Relaxed structures: Sc3Zn2Ga

Films of Sc3Zn2Ga with (11-20) faces were cut to different thicknesses. Each has the bulk's composition, and bare surfaces. Indices refer to the conventional cell of the ordered crystal (P-3m1). On the cubic axes of the simpler crystal in which Zn and Ga aren't told apart, (11-20) is of the type {110}. The in-plane lattice was held at the bulk's, and all atoms relaxed.

The (11-20) surface of Sc3Zn2Ga (P-3m1), 4.7 Å film, relaxed in r2SCAN:
12
Lattice="5.7778 0 0 0 8.1595 0 0 0 15.3347" pbc="T T F"
Sc 0 4.08 6.348
Sc 1.943 1.355 6.355
Sc 3.835 6.805 6.355
Ga 2.889 4.08 6.585
Zn 4.816 1.348 6.719
Zn 0.962 6.812 6.719
Zn 0.962 2.732 8.615
Zn 4.816 5.427 8.615
Ga 2.889 0 8.75
Sc 0 0 8.986
Sc 3.835 2.725 8.98
Sc 1.943 5.434 8.98

The (11-20) surface of Sc3Zn2Ga (P-3m1), 4.7 Å film, relaxed in PBEsol:
12
Lattice="5.7247 0 0 0 8.0873 0 0 0 15.3347" pbc="T T F"
Sc 1.92 1.342 6.359
Sc 0 4.044 6.352
Sc 3.805 6.745 6.359
Ga 2.862 4.044 6.609
Zn 4.77 1.343 6.736
Zn 0.954 6.744 6.736
Zn 0.954 2.7 8.599
Zn 4.77 5.387 8.599
Ga 2.862 0 8.726
Sc 0 0 8.983
Sc 3.805 2.702 8.975
Sc 1.92 5.386 8.975

The (11-20) surface of Sc3Zn2Ga (P-3m1), 7.0 Å film, relaxed in r2SCAN:
18
Lattice="5.7778 0 0 0 8.1595 0 0 0 17.6694" pbc="T T F"
Ga 2.889 4.08 6.408
Sc 1.937 1.382 6.513
Sc 0 4.08 6.457
Sc 3.841 6.777 6.513
Zn 4.812 1.355 6.556
Zn 0.966 6.804 6.556
Sc 0 0 8.835
Ga 2.889 0 8.835
Zn 0.859 2.729 8.835
Sc 3.829 2.748 8.835
Sc 1.949 5.412 8.835
Zn 4.919 5.43 8.835
Zn 4.812 1.355 11.113
Zn 0.966 6.804 11.113
Sc 1.937 1.382 11.156
Sc 0 4.08 11.212
Sc 3.841 6.777 11.156
Ga 2.889 4.08 11.261

The (11-20) surface of Sc3Zn2Ga (P-3m1), 7.0 Å film, relaxed in PBEsol:
18
Lattice="5.7247 0 0 0 8.0873 0 0 0 17.6694" pbc="T T F"
Ga 2.862 4.044 6.445
Sc 1.911 1.367 6.543
Sc 0 4.044 6.479
Sc 3.814 6.721 6.543
Zn 4.761 1.351 6.584
Zn 0.964 6.736 6.584
Sc 0 0 8.835
Ga 2.862 0 8.835
Zn 0.855 2.711 8.835
Sc 3.792 2.724 8.835
Sc 1.932 5.364 8.835
Zn 4.87 5.376 8.835
Sc 1.911 1.367 11.126
Zn 4.761 1.351 11.086
Zn 0.964 6.736 11.086
Sc 3.814 6.721 11.126
Sc 0 4.044 11.19
Ga 2.862 4.044 11.224

The (11-20) surface of Sc3Zn2Ga (P-3m1), 9.3 Å film, relaxed in r2SCAN:
24
Lattice="5.7778 0 0 0 8.1595 0 0 0 20.0041" pbc="T T F"
Sc 1.939 1.388 6.433
Sc 0 4.08 6.421
Ga 2.889 4.08 6.408
Sc 3.839 6.772 6.433
Zn 4.81 1.36 6.569
Zn 0.968 6.8 6.569
Ga 2.889 0 8.765
Zn 0.87 2.716 8.798
Zn 4.908 5.443 8.798
Sc 0 0 8.857
Sc 3.834 2.736 8.887
Sc 1.944 5.423 8.887
Sc 1.944 1.344 11.117
Sc 0 4.08 11.147
Sc 3.834 6.816 11.117
Zn 4.908 1.363 11.206
Ga 2.889 4.08 11.239
Zn 0.87 6.796 11.206
Zn 0.968 2.72 13.435
Zn 4.81 5.439 13.435
Sc 0 0 13.583
Ga 2.889 0 13.597
Sc 3.839 2.692 13.572
Sc 1.939 5.467 13.572

The (11-20) surface of Sc3Zn2Ga (P-3m1), 9.3 Å film, relaxed in PBEsol:
24
Lattice="5.7247 0 0 0 8.0873 0 0 0 20.0041" pbc="T T F"
Sc 0 4.044 6.444
Sc 1.923 1.369 6.462
Ga 2.862 4.044 6.474
Sc 3.801 6.718 6.462
Zn 4.771 1.353 6.61
Zn 0.954 6.734 6.61
Ga 2.862 0 8.776
Zn 0.878 2.695 8.793
Zn 4.846 5.392 8.793
Sc 0 0 8.877
Sc 3.807 2.708 8.907
Sc 1.917 5.379 8.907
Sc 1.917 1.335 11.097
Sc 0 4.044 11.128
Sc 3.807 6.752 11.097
Zn 4.846 1.349 11.211
Ga 2.862 4.044 11.229
Zn 0.878 6.739 11.211
Zn 0.954 2.691 13.394
Zn 4.771 5.396 13.394
Ga 2.862 0 13.53
Sc 3.801 2.675 13.542
Sc 1.923 5.413 13.542
Sc 0 0 13.56
